Relaxed structures: Zn4SSe2Te

The S and Se atoms of Zn4SSe2Te were arranged in different patterns on the sites that they share. All patterns used one cell of 16 atoms with 6 of these sites, and the atoms and the lattice relaxed.

Zn4SSe2Te (C2), relaxed in PBE (VASP):
{"group": "C2", "cell": {"a": 8.174, "b": 11.527, "c": 5.781, "beta": 134.99}, "sites": [["S", "2a", 0, 0.9999, 0], ["Se", "2a", 0, 0.5, 0], ["Se", "2b", 0, 0.25, 0.5], ["Te", "2b", 0, 0.75, 0.5], ["Zn", "4c", 0.2304, 0.1174, 0.9782], ["Zn", "4c", 0.2475, 0.3826, 0.517]]}

Zn4SSe2Te (Fmm2), relaxed in PBE (VASP):
{"group": "Fmm2", "cell": {"a": 8.173, "b": 8.176, "c": 11.515}, "sites": [["S", "4a", 0, 0, 0.7499], ["Se", "8b", 0.25, 0.25, 0.5], ["Te", "4a", 0, 0, 0.2501], ["Zn", "8c", 0, 0.2306, 0.624], ["Zn", "8d", 0.2304, 0, 0.876]]}
